Ir3CuCo2Al6 (P-3m1)

Ir3CuCo2Al6 was modelled from Ir3RhCo2Al6 (P-3m1; itself made from IrCoAl2 by substitution) by replacing Rh by Cu.

The geometry is from PBE (VASP, 500 eV cutoff) under symmetry constraints. Values from the machine-learned potential PET-OMat-S follow a separate relaxation.

Computing times, on virtual CPUs of a shared server
Method | k-points | One run
PBE (VASP) | 9×9×3 | 1.9 min on 2 CPUs
PET-OMat-S | n/a | under 1 s on 1 CPU
One run is the wall time to compute the 12-atom cell from scratch, at fixed geometry with those k-points, plus any analysis of its bands, orbitals and charges, which differs between methods.

The density of states is a broadened average over interpolated bands, and can be 20% or more from the value at the Fermi level itself. The properties listed below are for a state with no moment on Co.

The crystal is trigonal (P-3m1). Its primitive cell in fractional coordinates:
a, b, c = 4.192, 4.192, 10.317 Å; α, β, γ = 90°, 90°, 120°
Al 0.3333 0.6667 0.5821
Al 0.6667 0.3333 0.4179
Al 0 0 0.2538
Al 0.3333 0.6667 0.0859
Al 0.6667 0.3333 0.9141
Al 0 0 0.7462
Co 0.6667 0.3333 0.6633
Co 0.3333 0.6667 0.3367
Cu 0 0 0
Ir 0 0 0.5
Ir 0.6667 0.3333 0.1703
Ir 0.3333 0.6667 0.8297

Property | Method and value
Formation energy (eV/atom) | PBE gives −0.718, PET-OMat-S gives −0.715
Volume per atom (Å³) | PBE gives 13.09, PET-OMat-S gives 13.06
Bulk modulus (GPa) | PET-OMat-S gives 187
Density of states within 0.4 eV of E_F (states/eV per atom) | PBE gives 0.36

It has no band gap in PBE, and the states at the Fermi level are mainly Co d and Ir d.

At 0 K, PET-OMat-S finds no imaginary vibration in a supercell of 48 atoms.